Relaxed structures: Pb2SnTiO6

In Pb2SnTiO6 at 3 GPa, every Pb atom was replaced by Ge or Ba. Each began in the structure of Pb2SnTiO6, and the atoms and the lattice relaxed at 3 GPa within its symmetry.

Ge2SnTiO6 (Fm-3m), at 3 GPa, relaxed in PBEsol (VASP):
{"group": "Fm-3m", "cell": {"a": 7.81}, "sites": [["Ge", "8c", 0.25, 0.25, 0.25], ["O", "24e", 0, 0, 0.2441], ["Sn", "4b", 0, 0, 0.5], ["Ti", "4a", 0, 0, 0]]}

Ba2SnTiO6 (Fm-3m), at 3 GPa, relaxed in PBEsol (VASP) (doubtful):
{"group": "Fm-3m", "cell": {"a": 8.07}, "sites": [["Ba", "8c", 0.25, 0.25, 0.25], ["O", "24e", 0, 0, 0.2435], ["Sn", "4b", 0, 0, 0.5], ["Ti", "4a", 0, 0, 0]]}
